Relaxed structures: InGa2Al2As5

In InGa2Al2As5, every As atom was replaced by P or Sb. Each began in the structure of InGa2Al2As5, and the atoms and the lattice relaxed within its symmetry.

InGa2Al2As5 (Imm2), relaxed in r2SCAN (VASP):
{"group": "Imm2", "cell": {"a": 4.069, "b": 20.382, "c": 5.746}, "sites": [["Al", "4d", 0, 0.1032, 0.9991], ["As", "2a", 0, 0, 0.2174], ["As", "4d", 0, 0.1999, 0.2562], ["As", "4d", 0, 0.3935, 0.259], ["Ga", "4d", 0, 0.2972, 0.0018], ["In", "2b", 0, 0.5, 0.0002]]}

InGa2Al2As5 (Imm2), relaxed in PBEsol (VASP):
{"group": "Imm2", "cell": {"a": 4.069, "b": 20.37, "c": 5.737}, "sites": [["Al", "4d", 0, 0.1032, 0.9992], ["As", "2a", 0, 0, 0.2186], ["As", "4d", 0, 0.2001, 0.2569], ["As", "4d", 0, 0.3935, 0.258], ["Ga", "4d", 0, 0.2971, 0.0014], ["In", "2b", 0, 0.5, 0.0006]]}

InGa2Al2As5 (Imm2), relaxed in LDA (GPAW):
{"group": "Imm2", "cell": {"a": 4.039, "b": 20.208, "c": 5.693}, "sites": [["Al", "4d", 0, 0.1029, 0.9991], ["As", "2a", 0, 0, 0.2203], ["As", "4d", 0, 0.1998, 0.2559], ["As", "4d", 0, 0.394, 0.2582], ["Ga", "4d", 0, 0.2973, 0.0014], ["In", "2b", 0, 0.5, 0.0004]]}

InGa2Al2As5 (Imm2), relaxed in MS-PBEl (VASP):
{"group": "Imm2", "cell": {"a": 4.105, "b": 20.518, "c": 5.777}, "sites": [["Al", "4d", 0, 0.1031, 0.9993], ["As", "2a", 0, 0, 0.2193], ["As", "4d", 0, 0.2, 0.2561], ["As", "4d", 0, 0.3936, 0.2589], ["Ga", "4d", 0, 0.2973, 0.0009], ["In", "2b", 0, 0.5, 0.0003]]}

InGa2Al2P5 (Imm2), relaxed in r2SCAN (VASP):
{"group": "Imm2", "cell": {"a": 3.919, "b": 19.638, "c": 5.535}, "sites": [["Al", "4d", 0, 0.1035, 0.0006], ["Ga", "4d", 0, 0.2971, 0.9984], ["In", "2b", 0, 0.5, 0.9993], ["P", "2a", 0, 0, 0.7843], ["P", "4d", 0, 0.2, 0.7434], ["P", "4d", 0, 0.393, 0.7408]]}

InGa2Al2P5 (Imm2), relaxed in PBEsol (VASP):
{"group": "Imm2", "cell": {"a": 3.913, "b": 19.611, "c": 5.522}, "sites": [["Al", "4d", 0, 0.1035, 0.9994], ["Ga", "4d", 0, 0.297, 0.0013], ["In", "2b", 0, 0.5, 0.001], ["P", "2a", 0, 0, 0.2167], ["P", "4d", 0, 0.2003, 0.2573], ["P", "4d", 0, 0.393, 0.2581]]}

InGa2Al2P5 (Imm2), relaxed in LDA (GPAW):
{"group": "Imm2", "cell": {"a": 3.897, "b": 19.508, "c": 5.496}, "sites": [["Al", "4d", 0, 0.103, 0.9993], ["Ga", "4d", 0, 0.2973, 0.0012], ["In", "2b", 0, 0.5, 0.0006], ["P", "2a", 0, 0, 0.2191], ["P", "4d", 0, 0.1997, 0.2555], ["P", "4d", 0, 0.3939, 0.2591]]}

InGa2Al2P5 (Imm2), relaxed in MS-PBEl (VASP):
{"group": "Imm2", "cell": {"a": 3.947, "b": 19.761, "c": 5.568}, "sites": [["Al", "4d", 0, 0.1033, 0.001], ["Ga", "4d", 0, 0.2966, 0.9984], ["In", "2b", 0, 0.5, 0.9992], ["P", "2a", 0, 0, 0.7836], ["P", "4d", 0, 0.1999, 0.7433], ["P", "4d", 0, 0.3929, 0.741]]}

InGa2Al2Sb5 (Imm2), relaxed in r2SCAN (VASP):
{"group": "Imm2", "cell": {"a": 4.411, "b": 22.073, "c": 6.226}, "sites": [["Al", "4d", 0, 0.1031, 0.9991], ["Ga", "4d", 0, 0.2971, 0.0014], ["In", "2b", 0, 0.5, 0.0003], ["Sb", "2a", 0, 0, 0.2235], ["Sb", "4d", 0, 0.2004, 0.2572], ["Sb", "4d", 0, 0.3941, 0.2554]]}

InGa2Al2Sb5 (Imm2), relaxed in PBEsol (VASP):
{"group": "Imm2", "cell": {"a": 4.398, "b": 21.999, "c": 6.198}, "sites": [["Al", "4d", 0, 0.1031, 0.9991], ["Ga", "4d", 0, 0.2971, 0.0011], ["In", "2b", 0, 0.5, 0.0006], ["Sb", "2a", 0, 0, 0.2243], ["Sb", "4d", 0, 0.2005, 0.2577], ["Sb", "4d", 0, 0.3941, 0.2547]]}

InGa2Al2Sb5 (Imm2), relaxed in LDA (GPAW):
{"group": "Imm2", "cell": {"a": 4.349, "b": 21.747, "c": 6.127}, "sites": [["Al", "4d", 0, 0.103, 0.0009], ["Ga", "4d", 0, 0.2972, 0.9989], ["In", "2b", 0, 0.5, 0.9995], ["Sb", "2a", 0, 0, 0.7749], ["Sb", "4d", 0, 0.2005, 0.7426], ["Sb", "4d", 0, 0.3944, 0.7454]]}

InGa2Al2Sb5 (Imm2), relaxed in MS-PBEl (VASP):
{"group": "Imm2", "cell": {"a": 4.431, "b": 22.192, "c": 6.241}, "sites": [["Al", "4d", 0, 0.1027, 0.9984], ["Ga", "4d", 0, 0.2959, 0.0013], ["In", "2b", 0, 0.5, 0.0021], ["Sb", "2a", 0, 0, 0.2258], ["Sb", "4d", 0, 0.2, 0.2578], ["Sb", "4d", 0, 0.3937, 0.2535]]}

InGa2Al2P5 (Imm2), held on the lattice of InGa2Al2As5, relaxed in r2SCAN (VASP):
{"group": "Imm2", "cell": {"a": 4.069, "b": 20.382, "c": 5.746}, "sites": [["Al", "4d", 0, 0.1033, 0.9992], ["Ga", "4d", 0, 0.2976, 0.0031], ["In", "2b", 0, 0.5, 0.9977], ["P", "2a", 0, 0, 0.2172], ["P", "4d", 0, 0.1999, 0.2555], ["P", "4d", 0, 0.3936, 0.2597]]}

InGa2Al2P5 (Imm2), held on the lattice of InGa2Al2As5, relaxed in PBEsol (VASP):
{"group": "Imm2", "cell": {"a": 4.069, "b": 20.37, "c": 5.737}, "sites": [["Al", "4d", 0, 0.1033, 0.9992], ["Ga", "4d", 0, 0.2975, 0.0029], ["In", "2b", 0, 0.5, 0.9979], ["P", "2a", 0, 0, 0.2184], ["P", "4d", 0, 0.2002, 0.2561], ["P", "4d", 0, 0.3937, 0.2587]]}

InGa2Al2P5 (Imm2), held on the lattice of InGa2Al2As5, relaxed in LDA (GPAW):
{"group": "Imm2", "cell": {"a": 4.039, "b": 20.209, "c": 5.693}, "sites": [["Al", "4d", 0, 0.1029, 0.0008], ["Ga", "4d", 0, 0.2978, 0.9976], ["In", "2b", 0, 0.5, 0.0018], ["P", "2a", 0, 0, 0.7796], ["P", "4d", 0, 0.1999, 0.7449], ["P", "4d", 0, 0.3943, 0.741]]}

InGa2Al2P5 (Imm2), held on the lattice of InGa2Al2As5, relaxed in MS-PBEl (VASP):
{"group": "Imm2", "cell": {"a": 4.106, "b": 20.516, "c": 5.777}, "sites": [["Al", "4d", 0, 0.1032, 0.0003], ["Ga", "4d", 0, 0.2988, 0.9977], ["In", "2b", 0, 0.5, 0.0035], ["P", "2a", 0, 0, 0.7819], ["P", "4d", 0, 0.1999, 0.7454], ["P", "4d", 0, 0.3943, 0.7389]]}
